Relaxed structures: Mo2STe3

One point defect at a time was put into Mo2STe3: Te vacancy (site 2 of 3); Te vacancy (site 3 of 3); O interstitial. The perfect cell has 24 atoms. Its lattice was held, and the atoms relaxed.

Mo2STe3 (P3m1), relaxed in rev-vdW-DF2 (VASP):
{"group": "P3m1", "cell": {"a": 3.439, "c": 13.619}, "sites": [["Mo", "1b", "1/3", "2/3", 0.2323], ["Mo", "1c", "2/3", "1/3", 0.7569], ["S", "1c", "2/3", "1/3", 0.1259], ["Te", "1b", "1/3", "2/3", 0.6212], ["Te", "1b", "1/3", "2/3", 0.8933], ["Te", "1c", "2/3", "1/3", 0.3703]]}

A neutral Te vacancy (site 2 of 3) in Mo2STe3 (P3m1), 24-atom cell, relaxed in rev-vdW-DF2 (VASP):
{"group": "P3m1", "cell": {"a": 6.878, "c": 13.619}, "sites": [["Mo", "1a", 0, 0, 0.7685], ["Mo", "1b", "1/3", "2/3", 0.2411], ["Mo", "3d", 0.3133, 0.1567, 0.2423], ["Mo", "3d", 0.5001, 0.0001, 0.7691], ["S", "1b", "1/3", "2/3", 0.8755], ["S", "3d", 0.3327, 0.1663, 0.8753], ["Te", "1a", 0, 0, 0.3843], ["Te", "1b", "1/3", "2/3", 0.631], ["Te", "3d", 0.334, 0.167, 0.6309], ["Te", "3d", 0.5, 0.0001, 0.1064], ["Te", "3d", 0.5031, 0.0062, 0.3738]]}

A neutral Te vacancy (site 3 of 3) in Mo2STe3 (P3m1), 24-atom cell, relaxed in rev-vdW-DF2 (VASP):
{"group": "P3m1", "cell": {"a": 6.878, "c": 13.619}, "sites": [["Mo", "1a", 0, 0, 0.7675], ["Mo", "1b", "1/3", "2/3", 0.2452], ["Mo", "3d", 0.0002, 0.5001, 0.7663], ["Mo", "3d", 0.3108, 0.1554, 0.2437], ["S", "1b", "1/3", "2/3", 0.8729], ["S", "3d", 0.3343, 0.1671, 0.873], ["Te", "1a", 0, 0, 0.1001], ["Te", "1b", "1/3", "2/3", 0.6281], ["Te", "3d", 0.3318, 0.1659, 0.6286], ["Te", "3d", 0.5003, 0.0006, 0.3789], ["Te", "3d", 0.5032, 0.0064, 0.1118]]}

A neutral O interstitial in Mo2STe3 (P3m1), 24-atom cell, relaxed in rev-vdW-DF2 (VASP):
25
Lattice="6.8781 0 0 -3.439 5.9566 0 0 0 13.6188" pbc="T T T"
Te 1.722 1.074 1.286
Te 5.156 1.074 1.286
Te 3.439 4.049 1.286
Te 0 4.051 1.281
Mo 0 2.064 3.126
Mo 3.439 2.066 3.143
Mo -1.721 5.045 3.126
Mo 1.721 5.045 3.126
Te 1.705 1.064 4.969
Te 5.173 1.064 4.969
Te 0 4.051 4.981
Te 3.439 4.069 4.969
O 3.439 2.073 7.031
Te 0 2.057 8.533
Te -1.725 5.045 8.534
Te 1.725 5.045 8.534
Te 3.439 2.064 8.879
Mo 0 4.049 10.424
Mo 1.632 1.02 10.481
Mo 5.246 1.02 10.481
Mo 3.439 4.15 10.482
S 0 2.085 11.927
S 3.439 2.063 11.877
S -1.701 5.031 11.928
S 1.701 5.031 11.928
